Orthorhombic RhIn2 from first principles

RhIn2 was modelled from PdIn2 (Fm-3m; itself a constructed crystal) by replacing Pd by Rh, then relaxing it anew from a structure of space group Cmce.

The DFT code relaxed the cell in r2SCAN, with the DFT code's soft PAW datasets, plane waves to 500 eV, Gaussian smearing of 0.1 eV. A copy was also relaxed with PBEsol and the machine-learned potential PET-OMat-S.

Computing times, on virtual CPUs of a shared Intel Xeon server
Method | k-points | One run
r2SCAN | 6×6×5 | 4.3 min on 1 CPU
PBEsol | 6×6×5 | 2.6 min on 1 CPU
PET-OMat-S | n/a | under 1 s on 1 CPU
PBEsol+DMFT (w2dynamics) | 8×8×8 | not given
One run is the wall time to compute the 12-atom cell from scratch, at fixed geometry with those k-points, plus any analysis of its bands, orbitals and charges, which differs between methods. DMFT's k-points and times are for primitive cells, which can have fewer atoms, and one run covers its bands and all the iterations of its loop.

The cell relaxed into a higher symmetry, space group 139. To within 0.02 Å, the relaxed crystal has the higher symmetry I4/mmm. In a test of crystals so near a higher symmetry, about one in twenty had stopped over 1 meV per atom short of its minimum. The density of states is a broadened average over interpolated bands, and can be 20% or more from the value at the Fermi level itself.

The crystal is orthorhombic (Fmmm). Its 12-atom cell in POSCAR format:
RhIn2
1.0
6.4045 -3.1434 0
6.4045 3.1434 0
0 0 6.2927
Rh In
4 8
Direct
0.1189 0.1189 0
0.8811 0.8811 0
0.3811 0.3811 0.5
0.6189 0.6189 0.5
0 0.5 0.25
0 0.5 0.75
0.5 0 0.75
0.5 0 0.25
0.75 0.25 0.25
0.25 0.75 0.75
0.75 0.25 0.75
0.25 0.75 0.25

At 0 K, PBEsol finds no imaginary vibration at the zone centre.

Property | Method and value
Formation energy (eV/atom) | r2SCAN gives −0.405, PBEsol gives −0.302, PET-OMat-S gives −0.310
Volume per atom (Å³) | r2SCAN gives 21.11, PBEsol gives 20.77, PET-OMat-S gives 21.89
Bulk modulus (GPa) | r2SCAN gives 106, PBEsol gives 107, PET-OMat-S gives 88
Density of states within 0.4 eV of E_F (states/eV per atom) | r2SCAN gives 0.48, PBEsol gives 0.51
Shear modulus (GPa) | r2SCAN gives 42, PBEsol gives 42, PET-OMat-S gives 35

It has no band gap in r2SCAN, and the states at the Fermi level are mainly In p and Rh d. Dynamical mean-field theory (PBEsol+DMFT in w2dynamics; U = 4.5 eV and J = 0.67 eV on Rh d) describes the paramagnet at 600 K. Such results depend on U and J. The paramagnet is a Fermi liquid. It has a mass enhancement of 1.1 and no large unscreened d moment.